Relaxed structures: CuAg7

Biaxial strain was applied to CuAg7 in the (100) plane. Positive strain is tensile. Indices refer to the conventional cell of the ordered crystal (I4/mmm). On the cubic axes of the simpler crystal in which Cu and Ag aren't told apart, (100) is of the type {110}. The atoms and the rest of the lattice relaxed, so that the only stress is the imposed one.

CuAg7 (Fm-3m), -1% biaxial strain in the (100) plane, relaxed in r2SCAN (VASP):
{"group": "Immm", "cell": {"a": 5.675, "b": 5.786, "c": 8.025}, "sites": [["Ag", "2b", 0, 0.5, 0.5], ["Ag", "2c", 0, 0, 0.5], ["Ag", "2d", 0, 0.5, 0], ["Ag", "8k", 0.25, 0.25, 0.25], ["Cu", "2a", 0, 0, 0]]}

CuAg7 (Fm-3m), -1% biaxial strain in the (100) plane, relaxed in PBEsol (VASP):
{"group": "Immm", "cell": {"a": 5.606, "b": 5.716, "c": 7.928}, "sites": [["Ag", "2b", 0, 0.5, 0.5], ["Ag", "2c", 0, 0, 0.5], ["Ag", "2d", 0, 0.5, 0], ["Ag", "8k", 0.25, 0.25, 0.25], ["Cu", "2a", 0, 0, 0]]}

CuAg7 (Fm-3m), +1% biaxial strain in the (100) plane, relaxed in r2SCAN (VASP):
{"group": "Immm", "cell": {"a": 5.684, "b": 5.79, "c": 8.188}, "sites": [["Ag", "2b", 0, 0.5, 0.5], ["Ag", "2c", 0, 0, 0.5], ["Ag", "2d", 0, 0.5, 0], ["Ag", "8k", 0.25, 0.25, 0.25], ["Cu", "2a", 0, 0, 0]]}

CuAg7 (Fm-3m), +1% biaxial strain in the (100) plane, relaxed in PBEsol (VASP):
{"group": "Immm", "cell": {"a": 5.615, "b": 5.72, "c": 8.089}, "sites": [["Ag", "2b", 0, 0.5, 0.5], ["Ag", "2c", 0, 0, 0.5], ["Ag", "2d", 0, 0.5, 0], ["Ag", "8k", 0.25, 0.25, 0.25], ["Cu", "2a", 0, 0, 0]]}

CuAg7 (Fm-3m), +2% biaxial strain in the (100) plane, relaxed in r2SCAN (VASP):
{"group": "Immm", "cell": {"a": 5.64, "b": 5.847, "c": 8.269}, "sites": [["Ag", "2b", 0, 0.5, 0.5], ["Ag", "2c", 0, 0, 0.5], ["Ag", "2d", 0, 0.5, 0], ["Ag", "8k", 0.25, 0.25, 0.25], ["Cu", "2a", 0, 0, 0]]}

CuAg7 (Fm-3m), +2% biaxial strain in the (100) plane, relaxed in PBEsol (VASP):
{"group": "Immm", "cell": {"a": 5.571, "b": 5.776, "c": 8.169}, "sites": [["Ag", "2b", 0, 0.5, 0.5], ["Ag", "2c", 0, 0, 0.5], ["Ag", "2d", 0, 0.5, 0], ["Ag", "8k", 0.25, 0.25, 0.25], ["Cu", "2a", 0, 0, 0]]}

CuAg7 (Fm-3m), +2% biaxial strain in the (100) plane, other dimensions held, relaxed in r2SCAN (VASP):
{"group": "Immm", "cell": {"a": 5.732, "b": 5.847, "c": 8.269}, "sites": [["Ag", "2b", 0, 0.5, 0.5], ["Ag", "2c", 0, 0, 0.5], ["Ag", "2d", 0, 0.5, 0], ["Ag", "8k", 0.25, 0.25, 0.25], ["Cu", "2a", 0, 0, 0]]}

CuAg7 (Fm-3m), +2% biaxial strain in the (100) plane, other dimensions held, relaxed in PBEsol (VASP):
{"group": "Immm", "cell": {"a": 5.663, "b": 5.776, "c": 8.169}, "sites": [["Ag", "2b", 0, 0.5, 0.5], ["Ag", "2c", 0, 0, 0.5], ["Ag", "2d", 0, 0.5, 0], ["Ag", "8k", 0.25, 0.25, 0.25], ["Cu", "2a", 0, 0, 0]]}
